Tetragonal Sc2RhPt from first principles

Sc2RhPt was derived from Sc2RhPd (P4/mmm) by replacing Pd by Pt.

Method
Structure relaxed by r2SCAN in our DFT code. Also run on that structure: RPA@r2SCAN (VASP). Relaxed separately: the hybrid HSE06 (our DFT code) and PBEsol (our DFT code).

Computing times, on virtual CPUs of a shared AMD EPYC server
Method | k-points | One run
r2SCAN (our DFT code) | 13×13×6 | 33 s on 1 CPU
PBEsol (our DFT code) | 13×13×6 | 19 s on 1 CPU
r2SCAN-L (VASP) | 13×13×6 | not given
r2SCAN+rVV10 (our DFT code) | 13×13×6 | 23 s on 1 CPU
HSE06 (our DFT code) | 11×11×5 | 26 s on 4 CPUs
RPA@r2SCAN (VASP) | n/a | not given
One run is the wall time to compute the 4-atom cell from scratch, at fixed geometry with those k-points, plus any analysis of its bands, orbitals and charges, which differs between methods. The RPA's time for a cell covers about twenty starts of its program, on the primitive cell and several k-meshes, which count as one run.

The RPA's numerical error is about 5 meV per atom in a crystal with a clear gap and 15 in one without, or at times three times that, so it doesn't resolve smaller differences. HSE06 tends to make a metal's bands too wide and its moments too large, so a GGA is often nearer to measurement. The density of states is a broadened average over interpolated bands, and can be 20% or more from the value at the Fermi level itself.

Structure
data_Sc2RhPt
_symmetry_space_group_name_H-M 'P4/mmm'
_symmetry_Int_Tables_number 123
_cell_length_a 3.247
_cell_length_b 3.247
_cell_length_c 6.503
_cell_angle_alpha 90
_cell_angle_beta 90
_cell_angle_gamma 90
loop_
_atom_site_label
_atom_site_fract_x
_atom_site_fract_y
_atom_site_fract_z
Sc1 0 0 0.2466
Rh1 0.5 0.5 0
Pt1 0.5 0.5 0.5

Stability
At 0 K, r2SCAN finds no imaginary vibration at the zone centre.

Properties
Formation energy (eV/atom): r2SCAN gives −1.206, HSE06 gives −1.324, PBEsol gives −1.102, RPA@r2SCAN gives −1.131
Volume per atom (Å³): r2SCAN gives 17.14, HSE06 gives 17.12, PBEsol gives 16.74
Bulk modulus (GPa): HSE06 gives 150, PBEsol gives 152
Density of states at E_F (states/eV per atom): r2SCAN gives 0.48, HSE06 gives 0.34, PBEsol gives 0.55
Shear modulus (GPa): PBEsol gives 39
Debye temperature from elasticity (K): PBEsol gives 266
Highest phonon at Γ (cm⁻¹): r2SCAN gives 311, HSE06 gives 319, PBEsol gives 311

It has no band gap in r2SCAN, and the states at the Fermi level are mainly Sc d and Rh d. It has none in HSE06 either.